Orthorhombic MnBBiO from first principles

MnBBiO was modelled from MnBAsO (Pmc21) by replacing As by Bi.

How was it computed?
The geometry is from PBEsol (our DFT code, 420 eV cutoff) under symmetry constraints. Single-point runs followed with r2SCAN (VASP) and TM (VASP).

Computing times, on virtual CPUs of a shared AMD EPYC server
Method | k-points | One run
PBEsol (our DFT code) | 7×5×4 | 2 min on 1 CPU
r2SCAN (VASP) | 7×5×4 | not given
TM (VASP) | 7×5×4 | not given
HSE06 (VASP) | 4×3×2 | not given
PBEsol+DMFT (w2dynamics) | 10×8×4 | not given
One run is the wall time to compute the 16-atom cell from scratch, at fixed geometry with those k-points, plus any analysis of its bands, orbitals and charges, which differs between methods. DMFT's k-points and times are for primitive cells, which can have fewer atoms, and one run covers its bands and all the iterations of its loop.

A machine-learned potential finds that this structure, once disturbed, distorts and gains at least 386 meV per atom. The formation energy's elemental references include antiferromagnetic fcc Mn. TM is Tao and Mo's meta-GGA, which comes from an expansion of the density matrix. The density of states is a broadened average over interpolated bands, and can be 20% or more from the value at the Fermi level itself. Bulk MnBBiO was computed with one antiparallel order, which can lower its symmetry. At its relaxed geometry under PBEsol, the parallel order ends about 330 meV per magnetic atom higher, and no other order was tried.

Where are the atoms?
data_MnBBiO
_symmetry_space_group_name_H-M 'Pmc21'
_symmetry_Int_Tables_number 26
_cell_length_a 3.304
_cell_length_b 9.37
_cell_length_c 4.383
_cell_angle_alpha 90
_cell_angle_beta 90
_cell_angle_gamma 90
loop_
_atom_site_label
_atom_site_fract_x
_atom_site_fract_y
_atom_site_fract_z
B1 0.5 0.4304 0.3908
O1 0.5 0.4527 0.0807
Mn1 0 0.0587 0.0067
Bi1 0 0.2354 0.5141

What does the calculation predict?
Property | Method and value
Formation energy (eV/atom) | PBEsol gives −0.370
Volume per atom (Å³) | PBEsol gives 16.96
Density of states within 0.4 eV of E_F (states/eV per atom) | PBEsol gives 0.43, r2SCAN gives 0.29, TM gives 0.38

It has no band gap in PBEsol. The hybrid HSE06 in our DFT code has no result, as its relaxation didn't settle in 14 steps. The hybrid HISS in our DFT code has no result, as its relaxation didn't settle in 14 steps. Dynamical mean-field theory (PBEsol+DMFT in w2dynamics; U = 6.8 eV and J = 0.76 eV on Mn d; a static U of 8 eV on O p) describes the paramagnet at 600 K. Such results depend on U and J, and some true Mott insulators stay metals. The paramagnet is a bad metal, in which d electrons of Mn scatter too strongly to form quasiparticles, so it has no mass enhancement. It has unscreened d moments of up to 4.6 μB.